Relaxed structures: CdO

Superlattices of CdO and HgO were built with (001) interfaces. Each has n planes of Cd and then n of Hg, and n was varied. Each stands free: its atoms and lattice relaxed, so the two kinds of layer share one in-plane lattice. The two pure crystals are given unstrained, in the same structure.

CdHgO2 (P4/mmm), 1 + 1 superlattice, unstable to distortion according to a learned potential, relaxed in PBEsol:
{"group": "P4/mmm", "cell": {"a": 3.374, "c": 4.755}, "sites": [["Cd", "1d", 0.5, 0.5, 0.5], ["Hg", "1a", 0, 0, 0], ["O", "1b", 0, 0, 0.5], ["O", "1c", 0.5, 0.5, 0]]}

CdHgO2 (P4/nmm), 2 + 2 superlattice, unstable to distortion according to a learned potential, relaxed in PBEsol:
{"group": "P4/nmm", "origin": 2, "cell": {"a": 3.343, "c": 9.692}, "sites": [["Cd", "2c", 0.25, 0.25, 0.6217], ["Hg", "2c", 0.25, 0.25, 0.1287], ["O", "2c", 0.25, 0.25, 0.3812], ["O", "2c", 0.25, 0.25, 0.8676]]}

CdHgO2 (P4/mmm), 3 + 3 superlattice, unstable to distortion according to a learned potential, relaxed in PBEsol:
{"group": "P4/mmm", "cell": {"a": 3.34, "c": 14.562}, "sites": [["Cd", "1b", 0, 0, 0.5], ["Cd", "2h", 0.5, 0.5, 0.3394], ["Hg", "1c", 0.5, 0.5, 0], ["Hg", "2g", 0, 0, 0.1727], ["O", "1a", 0, 0, 0], ["O", "1d", 0.5, 0.5, 0.5], ["O", "2g", 0, 0, 0.3406], ["O", "2h", 0.5, 0.5, 0.1754]]}

CdHgO2 (P4/nmm), 4 + 4 superlattice, unstable to distortion according to a learned potential, relaxed in PBEsol:
{"group": "P4/nmm", "origin": 2, "cell": {"a": 3.341, "c": 19.403}, "sites": [["Cd", "2c", 0.25, 0.25, 0.4402], ["Cd", "2c", 0.25, 0.25, 0.6805], ["Hg", "2c", 0.25, 0.25, 0.1946], ["Hg", "2c", 0.25, 0.25, 0.9349], ["O", "2c", 0.25, 0.25, 0.0653], ["O", "2c", 0.25, 0.25, 0.3204], ["O", "2c", 0.25, 0.25, 0.5602], ["O", "2c", 0.25, 0.25, 0.8036]]}

HgO (Fm-3m), unstable to distortion according to a learned potential, relaxed in PBEsol:
{"group": "Fm-3m", "cell": {"a": 4.833}, "sites": [["Hg", "4a", 0, 0, 0], ["O", "4b", 0, 0, 0.5]]}
